Computed properties of SrZnInSi2 (Imm2)

SrZnInSi2 was built from SrZnInGa2 (Imm2) by replacing Ga by Si.

How was it computed?
r2SCAN: meta-GGA DFT (our DFT code), gave the structure
HSE06: hybrid DFT (our DFT code), relaxed for itself

Computing times, on virtual CPUs of a shared AMD EPYC server
Method | k-points | One run
r2SCAN (our DFT code) | 8×8×8 | 60 s on 1 CPU
rSCAN (GPAW) | 8×8×8 | not given
HISS (our DFT code) | 7×7×7 | 47 s on 4 CPUs
HSE06 (our DFT code) | 7×7×7 | 51 s on 4 CPUs
One run is the wall time to compute the 5-atom cell from scratch, at fixed geometry with those k-points, plus any analysis of its bands, orbitals and charges, which differs between methods.

The plasma energy is the unscreened one, from the bands' slopes on the Fermi surface, which was sampled on a fine grid of its own, and not on the k-mesh. It is not the plasmon's energy, which is shifted by transitions between bands. Among metals that have been measured, Drude fits to optical data mostly come within 10% of such values for simple and noble metals. They are up to about 40% lower for transition metals and their compounds, and lower still for strongly correlated ones. The mean over directions is a root mean square. The resistivity is only the part that phonons cause in a perfect, ordered crystal, by the Boltzmann equation with harmonic phonons and no thermal expansion. In tests, half of 74 compounds measured 1.1 to 2 times r2SCAN's value, or 1.2 to 2.1 times PBEsol's, in part from their defects. A quarter measured more, carbides often several times as much, and a few about a third less than was computed. The mean over directions is the inverse of the mean conductivity, and is near a polycrystal's value. HSE06 tends to make a metal's bands too wide and its moments too large, so a GGA is often nearer to measurement.

What does the calculation predict?
Property | Method and value
Formation energy (eV/atom) | r2SCAN gives −0.194, HSE06 gives −0.143
Volume per atom (Å³) | r2SCAN gives 21.57, HSE06 gives 21.76
Resistivity from phonons at 300 K (mean over directions), in μΩ cm | r2SCAN gives 31.8
Drude plasma energy (mean over directions), in eV | r2SCAN gives 4.87

It has no band gap in r2SCAN. It has none in HISS or HSE06 either. PBEsol in our DFT code disagrees on the resistivity from phonons at 300 K (mean over directions), giving 23.2 μΩ cm.

What is known of its stability?
At 0 K, r2SCAN finds no imaginary vibration in a supercell of 135 atoms.

Where are the atoms?
The crystal is orthorhombic (Imm2). Its primitive cell in JSON:
{"lattice_angstrom": [[-4.6296, 0.0, 0.0], [0.0, 4.5053, 0.0], [2.3148, -2.2526, -5.1713]], "species": ["Zn", "Si", "Si", "Sr", "In"], "fractional": [[0.6197, 0.6197, 0.2395], [0.3849, 0.3849, 0.7697], [0.7563, 0.2563, 0.5125], [0.9953, 0.9953, 0.9907], [0.2453, 0.7453, 0.4906]]}